Relaxed structures: SnGe4Se5

In SnGe4Se5, every Se atom was replaced by O or S. Each began in the structure of SnGe4Se5, and the atoms and the lattice relaxed within its symmetry.

SnGe4Se5 (Immm), unstable to distortion according to a learned potential, relaxed in PBEsol (GPAW):
{"group": "Immm", "cell": {"a": 3.978, "b": 5.648, "c": 19.974}, "sites": [["Ge", "4i", 0, 0, 0.2021], ["Ge", "4i", 0, 0, 0.3979], ["Se", "2d", 0, 0.5, 0], ["Se", "4j", 0, 0.5, 0.1981], ["Se", "4j", 0, 0.5, 0.3925], ["Sn", "2a", 0, 0, 0]]}

SnGe4Se5 (Immm), unstable to distortion according to a learned potential, relaxed in SOGGA (VASP):
{"group": "Immm", "cell": {"a": 3.955, "b": 5.616, "c": 19.86}, "sites": [["Ge", "4i", 0, 0, 0.2024], ["Ge", "4i", 0, 0, 0.398], ["Se", "2d", 0, 0.5, 0], ["Se", "4j", 0, 0.5, 0.1981], ["Se", "4j", 0, 0.5, 0.3924], ["Sn", "2a", 0, 0, 0]]}

SnGe4S5 (Immm), unstable to distortion according to a learned potential, relaxed in PBEsol (GPAW):
{"group": "Immm", "cell": {"a": 3.819, "b": 5.429, "c": 19.223}, "sites": [["Ge", "4i", 0, 0, 0.2019], ["Ge", "4i", 0, 0, 0.3972], ["S", "2d", 0, 0.5, 0], ["S", "4j", 0, 0.5, 0.1978], ["S", "4j", 0, 0.5, 0.3918], ["Sn", "2a", 0, 0, 0]]}

SnGe4S5 (Immm), unstable to distortion according to a learned potential, relaxed in SOGGA (VASP):
{"group": "Immm", "cell": {"a": 3.796, "b": 5.397, "c": 19.11}, "sites": [["Ge", "4i", 0, 0, 0.2021], ["Ge", "4i", 0, 0, 0.3973], ["S", "2d", 0, 0.5, 0], ["S", "4j", 0, 0.5, 0.1978], ["S", "4j", 0, 0.5, 0.3916], ["Sn", "2a", 0, 0, 0]]}

SnGe4S5 (Immm), held on the lattice of SnGe4Se5, relaxed in r2SCAN (VASP):
{"group": "Immm", "cell": {"a": 4.021, "b": 5.711, "c": 20.22}, "sites": [["Ge", "4i", 0, 0, 0.1961], ["Ge", "4i", 0, 0, 0.3941], ["S", "2d", 0, 0.5, 0], ["S", "4j", 0, 0.5, 0.1934], ["S", "4j", 0, 0.5, 0.3903], ["Sn", "2a", 0, 0, 0]]}

SnGe4S5 (Immm), held on the lattice of SnGe4Se5, relaxed in PBEsol (GPAW):
{"group": "Immm", "cell": {"a": 3.978, "b": 5.648, "c": 19.974}, "sites": [["Ge", "4i", 0, 0, 0.1994], ["Ge", "4i", 0, 0, 0.3955], ["S", "2d", 0, 0.5, 0], ["S", "4j", 0, 0.5, 0.1963], ["S", "4j", 0, 0.5, 0.3911], ["Sn", "2a", 0, 0, 0]]}

SnGe4S5 (Immm), held on the lattice of SnGe4Se5, relaxed in SOGGA (VASP):
{"group": "Immm", "cell": {"a": 3.955, "b": 5.616, "c": 19.862}, "sites": [["Ge", "4i", 0, 0, 0.1999], ["Ge", "4i", 0, 0, 0.3957], ["S", "2d", 0, 0.5, 0], ["S", "4j", 0, 0.5, 0.1966], ["S", "4j", 0, 0.5, 0.3911], ["Sn", "2a", 0, 0, 0]]}
